Relaxed structures: YHfIr2

In YHfIr2, one Hf atom in 8 was replaced by Na, Ti or Nb. All runs used one cell of 32 atoms, in which the atoms and the lattice relaxed.

YHfIr2 (P4/mmm), relaxed in r2SCAN (VASP):
{"group": "P4/mmm", "cell": {"a": 3.215, "c": 7.219}, "sites": [["Hf", "1b", 0, 0, 0.5], ["Ir", "2h", 0.5, 0.5, 0.2789], ["Y", "1a", 0, 0, 0]]}

YHfIr2 (P4/mmm), relaxed in PBEsol (VASP):
{"group": "P4/mmm", "cell": {"a": 3.2, "c": 7.12}, "sites": [["Hf", "1b", 0, 0, 0.5], ["Ir", "2h", 0.5, 0.5, 0.277], ["Y", "1a", 0, 0, 0]]}

YHfIr2 (P4/mmm), relaxed in GAM (VASP):
{"group": "P4/mmm", "cell": {"a": 3.254, "c": 7.166}, "sites": [["Hf", "1b", 0, 0, 0.5], ["Ir", "2h", 0.5, 0.5, 0.2751], ["Y", "1a", 0, 0, 0]]}

Na substituting for Hf in YHfIr2 (P4/mmm), 1 in 8, relaxed in r2SCAN (VASP):
{"group": "I4/mmm", "cell": {"a": 9.113, "c": 14.264}, "sites": [["Hf", "2b", 0, 0, 0.5], ["Hf", "4c", 0, 0.5, 0], ["Hf", "8h", 0.2442, 0.2442, 0], ["Ir", "16n", 0, 0.2481, 0.3898], ["Ir", "16n", 0, 0.2578, 0.1149], ["Na", "2a", 0, 0, 0], ["Y", "4d", 0, 0.5, 0.25], ["Y", "4e", 0, 0, 0.2469], ["Y", "8f", 0.25, 0.25, 0.25]]}

Na substituting for Hf in YHfIr2 (P4/mmm), 1 in 8, relaxed in PBEsol (VASP):
{"group": "I4/mmm", "cell": {"a": 9.045, "c": 14.144}, "sites": [["Hf", "2b", 0, 0, 0.5], ["Hf", "4c", 0, 0.5, 0], ["Hf", "8h", 0.2441, 0.2441, 0], ["Ir", "16n", 0, 0.248, 0.389], ["Ir", "16n", 0, 0.2578, 0.1158], ["Na", "2a", 0, 0, 0], ["Y", "4d", 0, 0.5, 0.25], ["Y", "4e", 0, 0, 0.247], ["Y", "8f", 0.25, 0.25, 0.25]]}

Na substituting for Hf in YHfIr2 (P4/mmm), 1 in 8, relaxed in GAM (VASP):
{"group": "I4/mmm", "cell": {"a": 9.211, "c": 14.24}, "sites": [["Hf", "2b", 0, 0, 0.5], ["Hf", "4c", 0, 0.5, 0], ["Hf", "8h", 0.2466, 0.2466, 0], ["Ir", "16n", 0, 0.2483, 0.3879], ["Ir", "16n", 0, 0.2562, 0.1154], ["Na", "2a", 0, 0, 0], ["Y", "4d", 0, 0.5, 0.25], ["Y", "4e", 0, 0, 0.2487], ["Y", "8f", 0.25, 0.25, 0.25]]}

Ti substituting for Hf in YHfIr2 (P4/mmm), 1 in 8, relaxed in r2SCAN (VASP):
{"group": "I4/mmm", "cell": {"a": 9.045, "c": 14.464}, "sites": [["Hf", "2b", 0, 0, 0.5], ["Hf", "4c", 0, 0.5, 0], ["Hf", "8h", 0.2485, 0.2485, 0], ["Ir", "16n", 0, 0.2458, 0.1091], ["Ir", "16n", 0, 0.2505, 0.3893], ["Ti", "2a", 0, 0, 0], ["Y", "4d", 0, 0.5, 0.25], ["Y", "4e", 0, 0, 0.2494], ["Y", "8f", 0.25, 0.25, 0.25]]}

Ti substituting for Hf in YHfIr2 (P4/mmm), 1 in 8, relaxed in PBEsol (VASP):
{"group": "I4/mmm", "cell": {"a": 8.994, "c": 14.289}, "sites": [["Hf", "2b", 0, 0, 0.5], ["Hf", "4c", 0, 0.5, 0], ["Hf", "8h", 0.2485, 0.2485, 0], ["Ir", "16n", 0, 0.2455, 0.1099], ["Ir", "16n", 0, 0.2505, 0.3884], ["Ti", "2a", 0, 0, 0], ["Y", "4d", 0, 0.5, 0.25], ["Y", "4e", 0, 0, 0.2494], ["Y", "8f", 0.25, 0.25, 0.25]]}

Ti substituting for Hf in YHfIr2 (P4/mmm), 1 in 8, relaxed in GAM (VASP):
{"group": "I4/mmm", "cell": {"a": 9.15, "c": 14.365}, "sites": [["Hf", "2b", 0, 0, 0.5], ["Hf", "4c", 0, 0.5, 0], ["Hf", "8h", 0.2488, 0.2488, 0], ["Ir", "16n", 0, 0.2463, 0.111], ["Ir", "16n", 0, 0.2502, 0.3876], ["Ti", "2a", 0, 0, 0], ["Y", "4d", 0, 0.5, 0.25], ["Y", "4e", 0, 0, 0.2496], ["Y", "8f", 0.25, 0.25, 0.25]]}

Nb substituting for Hf in YHfIr2 (P4/mmm), 1 in 8, relaxed in r2SCAN (VASP) (doubtful: two programs disagree under PBEsol):
{"group": "I4/mmm", "cell": {"a": 9.063, "c": 14.5}, "sites": [["Hf", "2b", 0, 0, 0.5], ["Hf", "4c", 0, 0.5, 0], ["Hf", "8h", 0.2496, 0.2496, 0.5], ["Ir", "16n", 0, 0.2466, 0.1086], ["Ir", "16n", 0, 0.2508, 0.3895], ["Nb", "2a", 0, 0, 0], ["Y", "4d", 0, 0.5, 0.25], ["Y", "4e", 0, 0, 0.2506], ["Y", "8f", 0.25, 0.25, 0.25]]}

Nb substituting for Hf in YHfIr2 (P4/mmm), 1 in 8, relaxed in PBEsol (VASP) (doubtful: two programs disagree under PBEsol):
{"group": "I4/mmm", "cell": {"a": 9.037, "c": 14.242}, "sites": [["Hf", "2b", 0, 0, 0.5], ["Hf", "4c", 0, 0.5, 0], ["Hf", "8h", 0.2497, 0.2497, 0.5], ["Ir", "16n", 0, 0.247, 0.1098], ["Ir", "16n", 0, 0.2506, 0.3883], ["Nb", "2a", 0, 0, 0], ["Y", "4d", 0, 0.5, 0.25], ["Y", "4e", 0, 0, 0.2504], ["Y", "8f", 0.25, 0.25, 0.25]]}

Nb substituting for Hf in YHfIr2 (P4/mmm), 1 in 8, relaxed in GAM (VASP):
{"group": "I4/mmm", "cell": {"a": 9.179, "c": 14.352}, "sites": [["Hf", "2b", 0, 0, 0.5], ["Hf", "4c", 0, 0.5, 0], ["Hf", "8h", 0.2499, 0.2499, 0], ["Ir", "16n", 0, 0.2474, 0.1111], ["Ir", "16n", 0, 0.2503, 0.3875], ["Nb", "2a", 0, 0, 0], ["Y", "4d", 0, 0.5, 0.25], ["Y", "4e", 0, 0, 0.25], ["Y", "8f", 0.25, 0.25, 0.25]]}
